Relaxed structures: Rh3Zn

In Rh3Zn, one Zn atom in 8 was replaced by Li, In or Hg. All runs used one cell of 32 atoms, in which the atoms and the lattice relaxed.

Rh3Zn (I4/mmm), relaxed in r2SCAN:
{"group": "I4/mmm", "cell": {"a": 3.79, "c": 7.566}, "sites": [["Rh", "2a", 0, 0, 0], ["Rh", "4d", 0, 0.5, 0.25], ["Zn", "2b", 0, 0, 0.5]]}

Rh3Zn (I4/mmm), relaxed in PBEsol:
{"group": "I4/mmm", "cell": {"a": 3.77, "c": 7.535}, "sites": [["Rh", "2a", 0, 0, 0], ["Rh", "4d", 0, 0.5, 0.25], ["Zn", "2b", 0, 0, 0.5]]}

Li substituting for Zn in Rh3Zn (I4/mmm), 1 in 8, relaxed in r2SCAN:
{"group": "I4/mmm", "cell": {"a": 7.562, "c": 15.142}, "sites": [["Li", "2a", 0, 0, 0], ["Rh", "4d", 0, 0.5, 0.25], ["Rh", "4e", 0, 0, 0.2496], ["Rh", "8h", 0.2497, 0.2497, 0], ["Rh", "16n", 0, 0.2486, 0.1242], ["Rh", "16n", 0, 0.2503, 0.375], ["Zn", "2b", 0, 0, 0.5], ["Zn", "4c", 0, 0.5, 0], ["Zn", "8f", 0.25, 0.25, 0.25]]}

Li substituting for Zn in Rh3Zn (I4/mmm), 1 in 8, relaxed in PBEsol:
{"group": "I4/mmm", "cell": {"a": 7.521, "c": 15.078}, "sites": [["Li", "2a", 0, 0, 0], ["Rh", "4d", 0, 0.5, 0.25], ["Rh", "4e", 0, 0, 0.2496], ["Rh", "8h", 0.2496, 0.2496, 0], ["Rh", "16n", 0, 0.2486, 0.1242], ["Rh", "16n", 0, 0.2503, 0.375], ["Zn", "2b", 0, 0, 0.5], ["Zn", "4c", 0, 0.5, 0], ["Zn", "8f", 0.25, 0.25, 0.25]]}

In substituting for Zn in Rh3Zn (I4/mmm), 1 in 8, relaxed in r2SCAN:
{"group": "I4/mmm", "cell": {"a": 7.624, "c": 15.171}, "sites": [["In", "2a", 0, 0, 0], ["Rh", "4d", 0, 0.5, 0.25], ["Rh", "4e", 0, 0, 0.2496], ["Rh", "8h", 0.2454, 0.2454, 0.5], ["Rh", "16n", 0, 0.2491, 0.3745], ["Rh", "16n", 0, 0.2544, 0.127], ["Zn", "2b", 0, 0, 0.5], ["Zn", "4c", 0, 0.5, 0], ["Zn", "8f", 0.25, 0.25, 0.25]]}

In substituting for Zn in Rh3Zn (I4/mmm), 1 in 8, relaxed in PBEsol:
{"group": "I4/mmm", "cell": {"a": 7.582, "c": 15.111}, "sites": [["In", "2a", 0, 0, 0], ["Rh", "4d", 0, 0.5, 0.25], ["Rh", "4e", 0, 0, 0.2496], ["Rh", "8h", 0.2454, 0.2454, 0.5], ["Rh", "16n", 0, 0.2491, 0.3744], ["Rh", "16n", 0, 0.2542, 0.1269], ["Zn", "2b", 0, 0, 0.5], ["Zn", "4c", 0, 0.5, 0], ["Zn", "8f", 0.25, 0.25, 0.25]]}

Hg substituting for Zn in Rh3Zn (I4/mmm), 1 in 8, relaxed in r2SCAN:
{"group": "I4/mmm", "cell": {"a": 7.618, "c": 15.208}, "sites": [["Hg", "2a", 0, 0, 0], ["Rh", "4d", 0, 0.5, 0.25], ["Rh", "4e", 0, 0, 0.2496], ["Rh", "8h", 0.2446, 0.2446, 0.5], ["Rh", "16n", 0, 0.2486, 0.3745], ["Rh", "16n", 0, 0.2549, 0.1275], ["Zn", "2b", 0, 0, 0.5], ["Zn", "4c", 0, 0.5, 0], ["Zn", "8f", 0.25, 0.25, 0.25]]}

Hg substituting for Zn in Rh3Zn (I4/mmm), 1 in 8, relaxed in PBEsol:
{"group": "I4/mmm", "cell": {"a": 7.574, "c": 15.146}, "sites": [["Hg", "2a", 0, 0, 0], ["Rh", "4d", 0, 0.5, 0.25], ["Rh", "4e", 0, 0, 0.2496], ["Rh", "8h", 0.245, 0.245, 0.5], ["Rh", "16n", 0, 0.2487, 0.3745], ["Rh", "16n", 0, 0.2547, 0.1273], ["Zn", "2b", 0, 0, 0.5], ["Zn", "4c", 0, 0.5, 0], ["Zn", "8f", 0.25, 0.25, 0.25]]}
